Relaxed structures: HfZrS3Te

One point defect at a time was put into HfZrS3Te: S-on-Te antisite; Hf vacancy (12-fold site); Hf interstitial. The perfect cell has 24 atoms. Its lattice was held, and the atoms relaxed.

HfZrS3Te (P2/m), relaxed in rVV10:
{"group": "P2/m", "cell": {"a": 6.504, "b": 3.723, "c": 12.606, "beta": 90.06}, "sites": [["Hf", "1c", 0, 0, 0.5], ["Hf", "1h", 0.5, 0.5, 0.5], ["S", "2m", 0.3321, 0, 0.8851], ["S", "2n", 0.167, 0.5, 0.1151], ["S", "2n", 0.1696, 0.5, 0.6102], ["Te", "2m", 0.3337, 0, 0.3465], ["Zr", "1a", 0, 0, 0], ["Zr", "1e", 0.5, 0.5, 0]]}

A neutral S-on-Te antisite in HfZrS3Te (P2/m), 24-atom cell, relaxed in rVV10:
24
Lattice="0 -7.4466 0 6.5036 -3.7233 -0.0037 -0.0071 -3.7233 12.606" pbc="T T T"
Zr 3.249 -9.304 0.029
Zr 0 -7.447 0.035
Zr 6.5 -7.447 0.025
Zr 3.249 -5.589 0.029
S 4.338 -7.447 1.485
S 1.087 -5.588 1.48
S 4.342 -3.723 1.471
S 1.087 -1.859 1.48
Te 2.165 -3.723 4.321
S 5.395 -9.312 4.835
S 2.177 -7.447 4.79
S 5.395 -5.581 4.835
Hf 3.23 -9.27 6.206
Hf 0.027 -7.447 6.201
Hf 3.23 -5.623 6.206
Hf 0.01 -3.723 6.257
S 1.091 -9.319 7.637
S 1.091 -5.574 7.637
Te 4.344 -11.17 8.139
Te 4.336 -7.447 8.179
S 5.41 -13.031 11.188
S 2.153 -11.17 11.182
S 5.41 -9.309 11.188
S 2.152 -7.447 11.186

A neutral Hf vacancy (12-fold site) in HfZrS3Te (P2/m), 24-atom cell, relaxed in rVV10:
23
Lattice="0 -7.4466 0 6.5036 -3.7233 -0.0037 -0.0071 -3.7233 12.606" pbc="T T T"
Zr 3.242 -9.306 0.041
Zr 6.492 -7.442 0.012
Zr 6.492 -3.723 0.012
S 4.331 -7.434 1.46
S 1.075 -5.582 1.452
S 4.331 -3.731 1.46
S 1.076 -1.859 1.479
Te 2.286 -7.178 4.524
Te 2.286 -3.987 4.524
S 5.733 -5.582 4.789
S 5.343 -9.306 4.91
Hf 6.482 -11.167 6.314
Hf 3.23 -9.306 6.317
Hf 6.482 -7.444 6.314
S 1.116 -9.306 7.722
S 0.728 -5.582 7.842
Te 4.174 -11.433 8.109
Te 4.174 -7.178 8.109
S 5.398 -13.029 11.182
S 2.142 -11.177 11.175
S 5.396 -9.306 11.155
S 2.142 -7.434 11.175
Zr 3.231 -9.306 12.595

A neutral Hf interstitial in HfZrS3Te (P2/m), 24-atom cell, relaxed in rVV10:
25
Lattice="0 -7.4466 0 6.5036 -3.7233 -0.0037 -0.0071 -3.7233 12.606" pbc="T T T"
Zr 0.115 -3.723 0.044
S 4.467 -3.723 1.345
S 4.436 -7.447 1.473
S 1.229 -5.61 1.458
S 1.229 -1.837 1.458
Te 2.009 -7.447 4.374
Te 2.041 -3.723 4.434
S 5.293 -9.294 4.92
S 5.293 -5.599 4.92
Hf 6.352 -11.17 6.301
Hf 3.141 -9.253 6.287
Hf 6.348 -7.447 6.311
Hf 3.141 -5.64 6.287
S 0.983 -9.281 7.813
S 0.983 -5.612 7.813
Te 4.089 -11.17 8.241
Te 4.248 -7.447 8.248
Hf 0.171 -7.447 9.557
S 5.567 -13.004 11.037
S 5.567 -9.336 11.037
S 2.264 -7.447 11.047
S 2.274 -11.17 11.094
Zr 3.35 -12.982 12.596
Zr 0.169 -11.17 12.592
Zr 3.35 -9.358 12.596
